Relaxed structures from a DFT study of Y on Ga's site in Ga2O3 (C2/m)

They can include metastable forms and reference structures, such as a clean host or a free molecule. Learned potentials proposed many of the starting structures, and made any amorphous part.

A periodic cell (Ga31O48Y), relaxed in r2SCAN:
80
Lattice="7.5168 1.5199 -5.6385 -6.1282 7.5993 -0.0024 4.7396 7.5993 5.6432" pbc="T T T"
O 3.412 6.088 -5.303
Ga 5.281 3.087 -4.597
Ga 5.288 6.102 -4.61
O 7.138 3.234 -4.3
O 1.026 7.443 -4.287
Ga 2.103 6.011 -3.966
Y 2.185 9.145 -3.945
O 4.86 7.65 -3.468
O 5.016 1.531 -3.448
O 4.879 4.607 -3.43
O 2.599 3.04 -2.223
O 2.57 6.095 -2.185
O 8.709 7.618 -2.202
O 2.566 12.16 -2.21
O 2.691 9.128 -1.947
Ga 5.422 4.574 -1.675
Ga -0.648 6.07 -1.688
Ga 5.376 7.611 -1.687
Ga -0.672 9.135 -1.67
Ga 5.377 10.632 -1.676
O 0.327 4.542 -1.374
O 6.415 6.105 -1.408
O 0.323 7.61 -1.38
O 6.401 9.12 -1.401
O 0.321 10.661 -1.398
O 6.405 12.143 -1.392
Ga 2.259 1.505 -1.13
Ga 8.332 6.086 -1.066
Ga 2.228 4.555 -1.05
Ga 8.324 9.121 -1.036
Ga 2.207 10.666 -0.954
Ga 2.215 7.592 -0.947
O 4.098 4.56 -0.351
O -1.981 6.048 -0.388
O -1.988 9.168 -0.372
O 4.073 13.665 -0.366
O 4.117 7.57 -0.302
O 10.229 9.124 -0.343
O 4.108 10.676 -0.301
O -3.93 7.6 0.129
O 2.033 3.049 0.348
O 8.164 7.603 0.324
O 2.035 6.078 0.371
O 8.153 10.631 0.36
O 2.022 12.169 0.358
O 2.026 9.13 0.457
Ga -2.15 7.603 0.959
Ga -2.228 10.639 1.045
Ga 3.905 15.174 1.042
Ga 3.928 6.073 1.064
Ga 3.912 9.123 1.08
Ga 3.929 12.159 1.066
O -0.328 4.644 1.39
O 5.826 6.061 1.364
O -0.296 7.628 1.381
O 5.818 9.107 1.366
O -0.324 10.64 1.385
O 5.832 12.119 1.391
Ga 6.812 7.585 1.599
Ga 0.69 3.149 1.655
Ga 0.71 6.125 1.677
Ga 0.686 9.145 1.718
Ga 6.821 10.609 1.66
Ga 0.687 12.15 1.657
O 3.555 4.557 2.216
O 3.556 7.59 2.221
O -2.643 9.086 2.177
O 3.564 10.643 2.236
O 3.526 13.658 2.212
O 1.244 15.201 3.323
O 1.169 12.141 3.419
O 1.171 9.123 3.472
Ga 4.037 7.594 3.983
Ga 4.045 10.628 4.005
Ga -2.086 12.165 3.991
O -1.068 13.684 4.25
O 5.063 9.105 4.257
Ga 0.872 13.692 4.504
Ga 0.794 10.648 4.604
O 2.679 10.665 5.276

A periodic cell (Ga31O48Y, charge +2), relaxed in r2SCAN:
80
Lattice="7.5168 1.5199 -5.6385 -6.1282 7.5993 -0.0024 4.7396 7.5993 5.6432" pbc="T T T"
O 3.39 6.081 -5.293
Ga 5.359 3.069 -4.584
Ga 5.233 6.115 -4.597
O 7.219 3.186 -4.3
Ga 2.177 6.057 -3.908
O 1.388 7.818 -3.947
Y 2.826 9.712 -3.717
O 4.768 7.749 -3.459
O 5.004 1.526 -3.415
O 4.906 4.604 -3.434
O 1.537 8.446 -2.602
O 2.6 3.009 -2.239
O 8.782 7.613 -2.174
O 2.536 12.121 -2.235
O 2.52 5.976 -2.13
Ga 5.399 4.565 -1.671
Ga 5.409 7.607 -1.717
Ga -0.548 9.049 -1.678
Ga 5.489 10.621 -1.671
Ga -0.701 5.968 -1.635
O 0.293 4.457 -1.36
O 6.42 6.093 -1.408
O 6.449 9.095 -1.368
O 0.336 10.658 -1.396
O 6.453 12.137 -1.399
Ga 2.268 1.462 -1.199
Ga 8.34 6.133 -1.053
Ga 2.192 4.443 -1.025
O 0.127 7.456 -0.978
Ga 8.366 9.144 -1.038
Ga 2.071 7.406 -0.929
Ga 2.099 10.85 -0.784
O 4.001 7.642 -0.458
O 4.021 10.591 -0.484
O -2.049 6 -0.365
O -1.952 9.167 -0.388
O 4.085 4.542 -0.345
O 10.263 9.098 -0.321
O 4.121 13.686 -0.319
O -3.937 7.616 0.099
O 1.988 9.136 0.24
O 8.169 7.604 0.331
O 2.017 3 0.406
O 2.032 6.009 0.424
O 8.199 10.627 0.354
O 2.038 12.278 0.439
Ga -2.017 7.583 0.822
Ga 3.929 9.106 0.978
Ga -2.193 10.636 1.013
Ga 3.878 15.259 1.045
Ga 3.904 6.047 1.066
Ga 3.984 12.217 1.084
O 5.788 6.101 1.334
O 5.815 9.147 1.311
O 5.875 12.179 1.349
O -0.396 4.749 1.422
O -0.277 10.652 1.36
Ga 0.565 3.245 1.612
Ga 6.793 7.619 1.578
O -0.288 7.668 1.568
Ga 6.849 10.636 1.635
Ga 0.727 6.163 1.73
Ga 0.753 9.172 1.69
Ga 0.635 12.202 1.71
O 3.561 10.648 2.131
O 3.592 4.524 2.218
O 3.545 7.605 2.167
O -2.606 9.068 2.189
O 3.736 13.747 2.217
O 1.237 15.149 3.295
O 1.257 9.138 3.445
O 1.188 12.162 3.438
Ga 4.009 10.564 3.938
Ga 4.042 7.578 3.962
Ga -2.081 12.134 3.987
O 5.065 9.083 4.178
O -1.116 13.66 4.345
Ga 0.808 13.69 4.532
Ga 0.838 10.642 4.615
O 2.703 10.657 5.279

A periodic cell (Ga31O48Y), relaxed in r2SCAN:
80
Lattice="7.5168 1.5199 -5.6385 -6.1282 7.5993 -0.0024 4.7396 7.5993 5.6432" pbc="T T T"
O 3.417 6.062 -5.291
Ga 5.294 3.006 -4.61
Ga 5.322 5.999 -4.597
O 7.199 3.056 -4.275
O 1.064 7.571 -4.267
Ga 8.229 4.556 -3.976
Ga 2.091 6.068 -3.988
Ga 2.013 9.112 -4.003
O 4.943 1.499 -3.449
O 4.939 4.494 -3.437
O 4.856 7.332 -3.301
O 2.551 3.042 -2.222
O 2.52 6.075 -2.209
O 8.735 7.575 -2.167
O 2.581 9.107 -2.245
O 2.548 12.157 -2.201
Ga 5.444 4.531 -1.676
Ga -0.707 6.059 -1.679
Ga -0.716 9.123 -1.679
Ga 5.438 7.53 -1.587
Ga 5.442 10.71 -1.591
O 6.402 9.118 -1.53
O 0.293 4.546 -1.382
O 0.27 7.596 -1.37
O 0.319 10.617 -1.391
O 6.449 6.034 -1.321
O 6.448 12.207 -1.336
Ga 2.193 1.53 -1.052
Ga 2.205 4.557 -1.065
Ga 2.194 7.597 -1.064
Ga 8.327 9.118 -1.065
Ga 2.224 10.631 -1.068
Ga 8.343 6.059 -1.026
O 4.112 4.579 -0.369
O -2.048 5.953 -0.399
O 10.221 9.11 -0.353
O -2.052 9.242 -0.402
O 4.092 7.606 -0.333
O 4.101 10.645 -0.329
O 4.094 13.664 -0.35
O 2.022 3.06 0.336
O 2.075 6.059 0.319
O -4.236 7.599 0.28
O 8.153 7.606 0.342
O 2.077 9.142 0.309
O 8.141 10.617 0.335
O 2.039 12.149 0.358
Ga 3.941 6.106 1.032
Ga 3.938 9.126 1.044
Ga -2.2 10.713 1.024
Ga 3.911 15.183 1.034
Ga 3.911 12.154 1.059
Y -2.177 7.596 1.208
O 5.848 9.111 1.323
O -0.276 4.572 1.401
O 5.838 6.098 1.388
O -0.035 7.602 1.402
O -0.279 10.632 1.382
O 5.816 12.152 1.38
Ga 0.832 6.032 1.687
Ga 6.855 7.604 1.68
Ga 0.829 9.174 1.679
Ga 6.823 10.641 1.658
Ga 0.7 12.169 1.655
O 3.553 4.617 2.193
O 3.536 7.616 2.199
O 3.541 10.63 2.208
O 3.536 13.674 2.198
O -2.661 9.384 2.331
O 1.17 12.156 3.423
O 1.203 15.202 3.441
O 1.213 9.142 3.464
Ga 4.029 7.601 3.971
Ga 4.03 10.637 3.978
Ga -2.106 12.172 3.963
O 5.032 9.121 4.222
O -1.102 13.682 4.241
Ga 0.827 10.656 4.601
Ga 0.806 13.668 4.586
O 2.707 10.612 5.295

A periodic cell (Ga31O48Y, charge +2), relaxed in r2SCAN:
80
Lattice="7.5168 1.5199 -5.6385 -6.1282 7.5993 -0.0024 4.7396 7.5993 5.6432" pbc="T T T"
O 3.446 6.069 -5.272
Ga 5.404 5.867 -4.831
Ga 5.336 2.998 -4.627
O 7.233 3.069 -4.285
O 1.095 7.586 -4.308
Ga 8.23 4.577 -3.975
Ga 2.061 6.06 -4.016
Ga 2.092 9.117 -4.031
O 4.989 1.51 -3.461
O 4.957 4.593 -3.504
O 4.672 8.357 -3.046
O 4.654 9.871 -3.047
O 2.532 3.074 -2.222
O 2.46 6.144 -2.223
O 2.175 9.098 -2.184
O 2.618 12.154 -2.215
O 8.862 7.538 -2.128
Ga 5.445 4.661 -1.754
Ga -0.686 5.998 -1.753
Ga -0.571 9.216 -1.757
O 6.45 6.172 -1.499
Ga 5.481 10.572 -1.469
O 6.395 12.12 -1.479
O 0.296 4.511 -1.371
Ga 5.486 7.695 -1.446
O 0.277 10.772 -1.33
O 6.548 9.134 -1.174
Ga 2.17 1.541 -1.1
Ga 2.184 4.598 -1.108
O 0.051 7.581 -1.107
Ga 2.186 10.656 -1.052
Ga 8.357 6.061 -1.01
Ga 2.111 7.609 -1.002
Ga 8.432 9.101 -1.039
O 4.099 4.714 -0.464
O -2.053 5.796 -0.464
O -2.018 9.406 -0.496
O 4.115 13.621 -0.352
O 4.047 7.643 -0.318
O 10.262 9.099 -0.333
O 4.058 10.609 -0.321
O -4.155 7.587 0.243
O 2.038 6.071 0.325
O 2.005 12.162 0.344
O 2.076 3.035 0.377
O 8.199 7.573 0.372
O 2.023 9.142 0.353
O 8.192 10.653 0.371
Y -1.88 7.612 0.692
Ga -2.128 10.875 0.77
Ga 3.928 6.153 1.032
Ga 3.916 12.144 1.023
Ga 3.951 15.175 1.015
Ga 3.908 9.125 1.078
O 5.839 6.097 1.318
O 5.832 12.126 1.325
O -0.305 4.614 1.408
O 5.821 9.093 1.432
O -0.351 10.572 1.411
Ga 6.841 10.618 1.647
Ga 0.658 12.143 1.641
O -0.061 7.586 1.721
Ga 6.877 7.592 1.684
Ga 0.872 6.031 1.759
Ga 0.844 9.164 1.757
O 3.567 4.56 2.116
O 3.499 7.606 2.214
O 3.513 10.649 2.189
O 3.575 13.664 2.164
O 1.106 12.119 3.414
O 1.282 9.141 3.509
O 1.247 15.173 3.453
Ga 4.062 10.59 3.918
Ga -2.154 12.118 3.91
Ga 4.038 7.567 3.968
O 5.037 9.084 4.223
O -1.135 13.622 4.192
Ga 0.789 10.618 4.592
Ga 0.735 13.638 4.557
O 2.736 10.54 5.224

A periodic cell (Ga63O96Y), relaxed in r2SCAN:
160
Lattice="0 -12.1589 0 10.8679 0 5.6456 -2.7772 -6.0795 11.2817" pbc="T T T"
O -0.314 -10.611 1.386
O -0.286 -7.595 1.385
O -0.286 -4.564 1.383
O -0.316 -1.545 1.386
Ga 0.627 -12.158 1.65
Ga 0.72 -9.111 1.67
Ga 0.72 -6.079 1.666
Ga 0.718 -3.045 1.669
O 3.58 -7.56 2.21
O 3.58 -4.6 2.212
O 3.483 -10.394 2.337
O 3.483 -1.766 2.339
O 1.201 -12.16 3.41
O 1.186 -6.081 3.442
O 1.155 -9.114 3.451
O 1.154 -3.047 3.45
Ga 4.052 -7.588 3.98
Ga 4.053 -4.572 3.982
O 5.024 -12.158 4.142
Ga 4.052 -10.576 4.061
Ga 4.052 -1.583 4.063
O 5.075 -9.082 4.323
O 5.059 -6.08 4.28
O 5.074 -3.077 4.326
Ga 0.825 -13.678 4.589
Ga 6.955 -12.158 4.595
Ga 0.824 -10.643 4.588
Ga 6.973 -9.099 4.62
Ga 0.821 -7.599 4.6
Ga 6.964 -6.081 4.606
Ga 0.824 -4.563 4.599
Ga 6.971 -3.062 4.622
O 2.704 -13.678 5.326
O 8.844 -12.159 5.302
O 2.701 -10.642 5.323
O 8.843 -9.11 5.307
O 2.714 -7.604 5.286
O 8.844 -6.082 5.3
O 2.715 -4.554 5.287
O 8.842 -3.051 5.306
O 0.65 -12.16 5.987
O 6.766 -10.649 5.997
O 0.652 -9.122 5.997
O 6.794 -7.593 6.009
O 0.662 -6.079 5.994
O 6.793 -4.569 6.01
O 0.653 -3.036 5.997
O 6.767 -1.51 5.998
Ga 2.523 -12.161 6.71
Ga 8.655 -10.634 6.694
Ga 2.53 -9.12 6.7
Ga 8.679 -7.598 6.702
Ga 2.547 -6.08 6.683
Ga 8.678 -4.567 6.702
Ga 2.531 -3.042 6.701
Ga 8.654 -1.525 6.694
O -1.683 -13.673 7.008
O 4.449 -12.157 6.985
O -1.684 -10.641 7.007
O 4.443 -9.12 7.032
O -1.663 -7.591 7.016
O 4.45 -6.077 7.02
O -1.663 -4.563 7.015
O 4.443 -3.034 7.034
Ga -0.685 -15.189 7.296
Ga 5.444 -13.674 7.315
Ga -0.686 -12.156 7.298
Ga 5.443 -10.638 7.315
Ga -0.686 -9.124 7.296
Ga 5.448 -7.597 7.302
Ga -0.658 -6.076 7.314
Ga 5.448 -4.556 7.304
O 2.181 -7.599 7.843
O 2.18 -4.563 7.843
O 2.173 -13.68 7.864
O 8.307 -12.16 7.851
O 2.172 -10.641 7.863
O 8.293 -9.118 7.854
O 8.312 -6.082 7.856
O 8.294 -3.045 7.853
O -0.229 -15.183 9.067
O 5.934 -13.672 9.078
O -0.21 -12.159 9.07
O 5.933 -10.647 9.079
O -0.229 -9.136 9.066
O 5.921 -7.596 9.074
O -0.185 -6.079 9.085
O 5.925 -4.565 9.075
Ga 2.668 -13.684 9.629
Ga 8.778 -12.164 9.625
Ga 2.668 -10.643 9.627
Ga 8.799 -9.129 9.617
Ga 2.661 -7.621 9.614
Ga 8.791 -6.084 9.623
Ga 2.661 -4.543 9.613
Ga 8.802 -3.04 9.616
O 3.676 -15.194 9.909
O 9.788 -13.673 9.908
O 3.666 -12.162 9.902
O 9.787 -10.653 9.906
O 3.673 -9.13 9.91
O 9.783 -7.604 9.916
O 3.635 -6.082 9.927
O 9.784 -4.565 9.916
Ga -0.587 -16.703 10.226
Ga 5.585 -15.196 10.228
Ga -0.58 -13.673 10.23
Ga 5.569 -12.161 10.243
Ga -0.581 -10.645 10.229
Ga 5.583 -9.124 10.228
Ga -0.585 -7.615 10.224
Ga 5.563 -6.081 10.236
O 1.31 -16.599 10.885
O 7.472 -15.188 10.924
O 1.326 -13.659 10.928
O 7.45 -12.16 10.932
O 1.327 -10.661 10.927
O 7.471 -9.133 10.925
O 1.308 -7.718 10.885
O 7.461 -6.081 10.927
O -0.746 -15.177 11.628
O 5.399 -13.68 11.634
O -0.74 -12.158 11.624
O 5.399 -10.639 11.633
O -0.747 -9.143 11.628
O 5.441 -7.625 11.615
O -0.875 -6.081 11.573
O 5.443 -4.536 11.613
Ga 1.163 -15.132 12.32
Ga 7.281 -13.679 12.327
Ga 1.162 -12.159 12.318
Ga 7.281 -10.642 12.326
Ga 1.16 -9.187 12.322
Ga 7.311 -7.601 12.316
Ga 7.311 -4.56 12.316
Y 1.18 -6.079 12.486
O 3.09 -15.206 12.681
O 3.079 -12.157 12.656
O 3.087 -9.109 12.683
O 3.312 -6.078 12.701
Ga 4.188 -16.669 12.977
Ga 4.077 -13.671 12.954
Ga 4.078 -10.642 12.953
Ga 4.187 -7.646 12.98
O 6.912 -15.203 13.478
O 6.913 -12.16 13.484
O 6.91 -9.117 13.478
O 6.915 -6.081 13.477
O 4.56 -13.672 14.726
O 4.555 -10.646 14.726
O 4.577 -16.696 14.763
O 4.578 -7.623 14.765
Ga 7.379 -15.195 15.257
Ga 7.381 -12.163 15.259
Ga 7.378 -9.129 15.256
Ga 7.389 -6.083 15.258
O 8.376 -16.712 15.526
O 8.379 -13.679 15.542
O 8.378 -10.645 15.541
O 8.376 -7.613 15.527

A periodic cell (Ga31O48Y), relaxed in HSE06:
80
Lattice="7.5168 1.5199 -5.6385 -6.1282 7.5993 -0.0024 4.7396 7.5993 5.6432" pbc="T T T"
O 3.417 6.06 -5.283
Ga 5.302 3.009 -4.609
Ga 5.326 6.003 -4.595
O 7.208 3.053 -4.274
O 1.069 7.568 -4.27
Ga 8.225 4.552 -3.975
Ga 2.088 6.067 -3.985
Ga 2.01 9.108 -4.003
O 4.967 1.498 -3.452
O 4.964 4.497 -3.436
O 4.883 7.357 -3.317
O 2.529 3.047 -2.219
O 2.504 6.075 -2.205
O 8.713 7.577 -2.164
O 2.56 9.103 -2.244
O 2.533 12.153 -2.2
Ga 5.45 4.535 -1.674
Ga -0.706 6.06 -1.681
Ga -0.71 9.128 -1.682
Ga 5.44 7.534 -1.594
Ga 5.44 10.7 -1.602
O 6.396 9.117 -1.512
O 0.286 4.551 -1.379
O 0.259 7.597 -1.362
O 0.313 10.62 -1.389
O 6.444 6.038 -1.322
O 6.438 12.198 -1.335
Ga 2.181 1.535 -1.056
Ga 2.198 4.558 -1.056
Ga 2.187 7.596 -1.062
Ga 8.325 9.118 -1.057
Ga 2.218 10.628 -1.068
Ga 8.341 6.057 -1.027
O 4.113 4.576 -0.373
O -2.053 5.961 -0.409
O 10.223 9.113 -0.358
O -2.054 9.236 -0.413
O 4.094 13.664 -0.361
O 4.091 7.604 -0.34
O 4.1 10.643 -0.338
O 2.024 3.06 0.346
O 2.076 6.062 0.333
O -4.227 7.598 0.288
O 2.078 9.141 0.319
O 8.146 10.616 0.348
O 8.156 7.606 0.353
O 2.043 12.15 0.364
Ga 3.947 6.11 1.034
Ga 3.942 9.126 1.045
Ga -2.194 10.714 1.025
Ga 3.914 15.18 1.032
Ga 3.918 12.153 1.056
Y -2.172 7.597 1.18
O 5.851 9.114 1.332
O -0.268 4.57 1.397
O 5.847 6.096 1.384
O -0.048 7.6 1.41
O -0.269 10.628 1.376
O 5.825 12.151 1.379
Ga 0.822 6.035 1.69
Ga 6.847 7.606 1.676
Ga 0.821 9.166 1.681
Ga 6.822 10.64 1.658
Ga 0.697 12.166 1.651
O 3.579 4.618 2.192
O 3.558 7.618 2.201
O 3.561 10.632 2.207
O 3.558 13.671 2.195
O -2.633 9.36 2.313
O 1.147 12.156 3.423
O 1.18 15.206 3.44
O 1.192 9.14 3.467
Ga 4.037 7.604 3.973
Ga 4.03 10.642 3.978
Ga -2.096 12.17 3.964
O 5.02 9.127 4.23
O -1.109 13.682 4.243
Ga 0.818 10.655 4.603
Ga 0.797 13.668 4.58
O 2.703 10.619 5.29

A periodic cell (Ga31O48Y, charge +1, net moment 1 μB), relaxed in HSE06:
80
Lattice="7.5168 1.5199 -5.6385 -6.1282 7.5993 -0.0024 4.7396 7.5993 5.6432" pbc="T T T"
O 3.409 6.055 -5.28
Ga 5.299 3.005 -4.609
Ga 5.306 5.987 -4.588
O 7.197 3.055 -4.273
O 1.045 7.566 -4.213
Ga 8.218 4.549 -3.978
Ga 2.082 6.067 -3.986
Ga 1.984 9.109 -4
O 4.981 1.482 -3.43
O 4.958 4.485 -3.43
O 4.871 7.332 -3.303
O 2.535 3.049 -2.222
O 2.465 6.092 -2.194
O 8.68 7.6 -2.202
O 2.536 9.092 -2.237
O 2.532 12.152 -2.203
Ga 5.458 4.537 -1.669
Ga -0.765 6.007 -1.66
Ga -0.769 9.176 -1.66
Ga 5.473 7.529 -1.597
O 6.409 9.124 -1.627
Ga 5.44 10.709 -1.602
O 0.281 4.549 -1.364
O 0.313 10.614 -1.375
O 6.459 6.031 -1.318
O 6.443 12.199 -1.332
O 0.214 7.595 -1.156
Ga 2.168 1.541 -1.057
Ga 2.204 4.555 -1.058
Ga 8.331 9.12 -1.058
Ga 2.227 10.634 -1.066
Ga 8.348 6.059 -1.036
Ga 2.296 7.599 -1.037
O 4.116 4.577 -0.374
O -2.079 5.965 -0.385
O 10.221 9.111 -0.356
O -2.081 9.23 -0.39
O 4.088 13.675 -0.361
O 4.136 7.605 -0.334
O 4.109 10.642 -0.338
O 2.018 3.071 0.345
O 2.109 6.069 0.331
O -4.242 7.596 0.303
O 8.157 7.611 0.34
O 2.11 9.138 0.316
O 8.149 10.605 0.334
O 2.056 12.151 0.367
Ga -2.205 10.728 1.032
Ga 3.908 15.178 1.021
Ga 3.973 6.108 1.05
O -0.021 7.601 1.139
Ga 3.969 9.136 1.062
Ga 3.921 12.152 1.06
Y -2.236 7.595 1.222
O 5.872 9.118 1.306
O -0.277 4.57 1.388
O 5.861 6.099 1.391
O -0.268 10.635 1.366
O 5.822 12.152 1.381
Ga 0.839 9.196 1.644
Ga 0.841 6.005 1.653
Ga 6.857 7.61 1.681
Ga 6.829 10.648 1.654
Ga 0.707 12.17 1.651
O 3.58 4.626 2.202
O 3.578 7.622 2.202
O 3.566 10.635 2.213
O 3.569 13.684 2.215
O -2.644 9.381 2.317
O 1.165 9.118 3.427
O 1.155 12.155 3.424
O 1.176 15.208 3.448
Ga 4.039 7.601 3.976
Ga 4.031 10.634 3.985
Ga -2.09 12.168 3.97
O 5.02 9.124 4.236
O -1.114 13.681 4.271
Ga 0.817 10.652 4.591
Ga 0.783 13.664 4.579
O 2.691 10.61 5.284

A periodic cell (Ga31O48Y, charge +2), relaxed in HSE06:
80
Lattice="7.5168 1.5199 -5.6385 -6.1282 7.5993 -0.0024 4.7396 7.5993 5.6432" pbc="T T T"
O 3.451 6.065 -5.272
Ga 5.416 5.852 -4.851
Ga 5.337 2.992 -4.626
O 7.238 3.067 -4.29
O 1.099 7.587 -4.311
Ga 8.229 4.573 -3.976
Ga 2.065 6.065 -4.019
Ga 2.079 9.119 -4.019
O 5.006 1.508 -3.464
O 4.981 4.594 -3.513
O 4.707 8.372 -3.03
O 4.69 9.846 -3.033
O 2.512 3.074 -2.212
O 2.447 6.147 -2.223
O 2.203 9.099 -2.179
O 2.589 12.151 -2.212
O 8.824 7.542 -2.135
Ga 5.456 4.657 -1.764
Ga -0.599 9.209 -1.75
Ga -0.68 6.01 -1.748
O 6.44 6.167 -1.484
Ga 5.484 10.563 -1.45
O 6.381 12.112 -1.478
O 0.29 4.518 -1.368
Ga 5.496 7.692 -1.428
O 0.266 10.755 -1.35
O 6.551 9.131 -1.17
Ga 2.158 1.541 -1.088
Ga 2.177 4.608 -1.109
O 0.053 7.589 -1.124
Ga 8.357 6.06 -1.012
Ga 2.118 7.614 -1.003
Ga 8.43 9.1 -1.035
Ga 2.174 10.653 -1.05
O 4.103 4.717 -0.48
O -2.047 5.802 -0.46
O -2.026 9.399 -0.483
O 4.114 13.618 -0.367
O 4.056 7.645 -0.31
O 10.255 9.097 -0.341
O 4.056 10.611 -0.32
O 2.046 6.078 0.332
O -4.164 7.583 0.258
O 2.003 12.16 0.348
O 2.078 3.041 0.387
O 8.202 7.569 0.382
O 2.025 9.139 0.361
O 8.192 10.659 0.379
Y -1.912 7.608 0.7
Ga -2.123 10.892 0.753
Ga 3.935 6.163 1.041
Ga 3.923 12.144 1.021
Ga 3.953 15.17 1.015
Ga 3.912 9.128 1.084
O 5.846 6.101 1.329
O 5.842 12.132 1.326
O -0.297 4.604 1.401
O 5.836 9.098 1.425
O -0.346 10.584 1.395
Ga 0.655 12.146 1.642
Ga 0.859 6.028 1.746
O -0.067 7.581 1.668
Ga 6.876 7.595 1.688
Ga 0.821 9.16 1.74
Ga 6.839 10.625 1.652
O 3.591 4.568 2.112
O 3.521 7.613 2.221
O 3.537 10.65 2.189
O 3.602 13.659 2.165
O 1.086 12.121 3.417
O 1.243 9.137 3.496
O 1.225 15.178 3.459
Ga 4.072 10.594 3.916
Ga -2.145 12.115 3.905
Ga 4.041 7.569 3.974
O 5.032 9.086 4.23
O -1.142 13.623 4.2
Ga 0.775 10.613 4.584
Ga 0.727 13.638 4.558
O 2.735 10.532 5.205

A periodic cell (Ga31O48Y, charge +2), relaxed in DD-RSH-CAM:
80
Lattice="7.5168 1.5199 -5.6385 -6.1282 7.5993 -0.0024 4.7396 7.5993 5.6432" pbc="T T T"
O 3.452 6.06 -5.267
Ga 5.421 5.846 -4.874
Ga 5.343 2.991 -4.634
O 7.246 3.065 -4.301
O 1.105 7.586 -4.322
Ga 8.222 4.573 -3.977
Ga 2.06 6.065 -4.02
Ga 2.065 9.117 -4.008
O 5.044 1.51 -3.473
O 5.027 4.59 -3.525
O 4.741 8.382 -2.996
O 4.726 9.826 -2.998
O 2.476 3.073 -2.209
O 2.406 6.147 -2.218
O 2.215 9.102 -2.174
O 2.543 12.152 -2.208
O 8.774 7.545 -2.137
Ga 5.466 4.651 -1.771
Ga -0.678 6.014 -1.747
Ga -0.616 9.204 -1.747
O 6.432 6.159 -1.462
O 6.376 12.11 -1.466
O 0.283 4.523 -1.36
Ga 5.503 7.687 -1.405
Ga 5.489 10.559 -1.426
O 0.261 10.743 -1.356
O 0.056 7.594 -1.151
O 6.551 9.127 -1.153
Ga 2.147 1.543 -1.086
Ga 2.168 4.61 -1.106
Ga 8.354 6.059 -1.01
Ga 2.118 7.619 -0.998
Ga 8.425 9.099 -1.029
Ga 2.167 10.654 -1.042
O 4.099 4.71 -0.5
O -2.053 5.806 -0.469
O -2.039 9.391 -0.483
O 10.248 9.098 -0.354
O 4.107 13.62 -0.384
O 4.055 7.644 -0.302
O 4.053 10.615 -0.316
O 2.057 6.08 0.34
O -4.177 7.583 0.267
O 2.081 3.048 0.396
O 8.211 7.564 0.392
O 2.032 9.142 0.369
O 8.201 10.659 0.387
O 2.012 12.158 0.357
Y -1.937 7.602 0.709
Ga -2.119 10.9 0.735
Ga 3.94 6.166 1.042
Ga 3.931 12.147 1.016
Ga 3.958 15.169 1.012
Ga 3.914 9.131 1.087
O 5.852 6.105 1.326
O 5.852 12.131 1.316
O -0.292 4.604 1.389
O 5.844 9.101 1.416
O -0.337 10.591 1.379
O -0.05 7.585 1.624
Ga 0.654 12.152 1.637
Ga 0.851 6.029 1.74
Ga 6.873 7.598 1.685
Ga 0.813 9.165 1.735
Ga 6.841 10.626 1.652
O 3.63 4.571 2.105
O 3.559 7.615 2.224
O 3.579 10.652 2.187
O 3.643 13.658 2.158
O 1.048 12.12 3.418
O 1.195 9.135 3.496
O 1.187 15.178 3.46
Ga 4.081 10.599 3.916
Ga -2.135 12.113 3.902
Ga 4.049 7.569 3.978
O 5.026 9.089 4.237
O -1.148 13.622 4.21
Ga 0.77 10.611 4.585
Ga 0.718 13.635 4.56
O 2.731 10.532 5.187

A periodic cell (Ga31O48Y), relaxed in DD-RSH-CAM:
80
Lattice="7.5168 1.5199 -5.6385 -6.1282 7.5993 -0.0024 4.7396 7.5993 5.6432" pbc="T T T"
O 3.421 6.057 -5.273
Ga 5.31 3.01 -4.614
Ga 5.329 6 -4.599
O 7.215 3.051 -4.283
O 1.075 7.568 -4.28
Ga 8.22 4.55 -3.977
Ga 2.081 6.067 -3.985
Ga 2.004 9.107 -4.004
O 5.01 1.499 -3.456
O 5.006 4.498 -3.438
O 4.928 7.365 -3.326
O 2.49 3.051 -2.217
O 2.471 6.077 -2.2
O 8.676 7.576 -2.16
O 2.515 9.101 -2.236
O 2.503 12.148 -2.197
Ga 5.456 4.537 -1.669
Ga -0.7 6.057 -1.683
Ga -0.702 9.131 -1.683
Ga 5.444 7.537 -1.595
Ga 5.443 10.694 -1.603
O 6.391 9.116 -1.482
O 0.281 4.551 -1.37
O 0.307 10.622 -1.378
O 6.439 6.041 -1.313
O 0.248 7.596 -1.348
O 6.43 12.193 -1.323
Ga 2.17 1.54 -1.056
Ga 2.18 7.595 -1.053
Ga 2.21 10.627 -1.059
Ga 2.192 4.56 -1.048
Ga 8.336 6.056 -1.022
Ga 8.323 9.118 -1.048
O 4.106 4.575 -0.381
O -2.063 5.953 -0.429
O 10.219 9.115 -0.367
O -2.063 9.245 -0.433
O 4.087 13.665 -0.373
O 4.086 7.6 -0.348
O 4.093 10.643 -0.349
O 2.083 6.061 0.347
O -4.229 7.598 0.291
O 2.084 9.142 0.334
O 2.03 3.062 0.356
O 8.166 7.604 0.366
O 8.156 10.616 0.362
O 2.051 12.153 0.373
Ga 3.953 6.11 1.03
Ga 3.948 9.126 1.038
Ga -2.189 10.716 1.02
Ga 3.925 12.152 1.047
Ga 3.922 15.18 1.026
Y -2.165 7.597 1.145
O 5.855 9.115 1.33
O -0.26 4.567 1.385
O 5.853 6.096 1.373
O -0.043 7.6 1.419
O -0.261 10.63 1.365
O 5.831 12.152 1.37
Ga 0.693 12.167 1.648
Ga 0.814 6.034 1.692
Ga 6.839 7.606 1.669
Ga 0.813 9.166 1.683
Ga 6.816 10.641 1.655
O 3.621 4.617 2.191
O 3.598 7.619 2.198
O 3.6 10.634 2.203
O 3.598 13.669 2.189
O -2.59 9.352 2.303
O 1.106 12.154 3.425
O 1.138 15.208 3.438
O 1.155 9.141 3.472
Ga 4.042 7.604 3.975
Ga 4.034 10.643 3.98
Ga -2.088 12.167 3.967
O 5.011 9.128 4.244
O -1.117 13.682 4.252
Ga 0.809 10.655 4.61
Ga 0.786 13.667 4.579
O 2.695 10.622 5.281
